Relaxed structures: Sc4COCl4

In a sheet of Sc4COCl4, every C atom was replaced by N or Si. Each began in the structure of Sc4COCl4, and the atoms and the in-plane lattice relaxed within its symmetry.

A sheet of Sc4COCl4, relaxed in r2SCAN (GPAW):
10
Lattice="0 -5.8895 0 3.3943 0 0 0 0 18.7641" pbc="T T F"
Cl 1.697 -4.936 6.529
Cl 0 -1.935 6.501
Sc 0 -3.874 8.16
Sc 1.697 -1.038 8.186
C 1.697 -2.948 9.382
O 0 -0.003 9.382
Sc 1.697 -4.858 10.578
Sc 0 -2.021 10.604
Cl 1.697 -0.96 12.235
Cl 0 -3.961 12.263

A sheet of Sc4COCl4, relaxed in PBE (CP2K):
10
Lattice="0 -5.9066 0 3.4021 0 0 0 0 18.7641" pbc="T T F"
Cl 1.701 -4.948 6.518
Cl 0 -1.942 6.491
Sc 0 -3.884 8.158
Sc 1.701 -1.042 8.183
C 1.701 -2.956 9.382
O 0 -0.003 9.382
Sc 1.701 -4.871 10.581
Sc 0 -2.028 10.606
Cl 1.701 -0.964 12.246
Cl 0 -3.97 12.273

A sheet of Sc4NOCl4, relaxed in PBEsol (VASP):
10
Lattice="0 -5.7623 0 3.3269 0 0 0 0 18.6913" pbc="T T F"
Cl 1.663 -4.819 6.525
Cl 0 -1.912 6.502
Sc 0 -3.802 8.18
Sc 1.663 -1.007 8.183
N 1.663 -2.884 9.346
O 0 -0.003 9.346
Sc 1.663 -4.761 10.508
Sc 0 -1.967 10.511
Cl 0 -3.856 12.189
Cl 1.663 -0.949 12.166

A sheet of Sc4NOCl4, relaxed in PBE (CP2K):
10
Lattice="0 -5.8579 0 3.3771 0 0 0 0 18.6913" pbc="T T F"
Cl 1.689 -4.901 6.513
Cl 0 -1.945 6.477
Sc 0 -3.857 8.171
Sc 1.689 -1.034 8.173
N 1.689 -2.932 9.346
O 0 -0.003 9.346
Sc 1.689 -4.83 10.518
Sc 0 -2.007 10.52
Cl 0 -3.919 12.214
Cl 1.689 -0.963 12.179

A sheet of Sc4SiOCl4, relaxed in PBEsol (VASP):
10
Lattice="0 -6.1442 0 3.4933 0 0 0 0 18.9166" pbc="T T F"
Cl 1.747 -5.175 6.415
Cl 0 -1.94 6.605
Sc 0 -4.189 8.001
Sc 1.747 -0.892 8.211
Si 1.747 -3.075 9.458
O 0 -0.003 9.458
Sc 1.747 -5.259 10.706
Sc 0 -1.962 10.916
Cl 0 -4.21 12.311
Cl 1.747 -0.975 12.502

A sheet of Sc4SiOCl4, relaxed in r2SCAN (GPAW):
10
Lattice="0 -6.2112 0 3.5496 0 0 0 0 18.9166" pbc="T T F"
Cl 1.775 -5.225 6.414
Cl 0 -1.95 6.583
Sc 0 -4.215 8.002
Sc 1.775 -0.915 8.201
Si 1.775 -3.109 9.458
O 0 -0.003 9.458
Sc 1.775 -5.303 10.715
Sc 0 -2.002 10.914
Cl 0 -4.268 12.333
Cl 1.775 -0.992 12.503

A sheet of Sc4SiOCl4, relaxed in PBE (CP2K):
10
Lattice="0 -6.2331 0 3.5508 0 0 0 0 18.9166" pbc="T T F"
Cl 1.775 -5.243 6.404
Cl 0 -1.964 6.573
Sc 0 -4.232 8.001
Sc 1.775 -0.921 8.198
Si 1.775 -3.12 9.458
O 0 -0.003 9.458
Sc 1.775 -5.319 10.718
Sc 0 -2.007 10.916
Cl 0 -4.275 12.344
Cl 1.775 -0.996 12.512
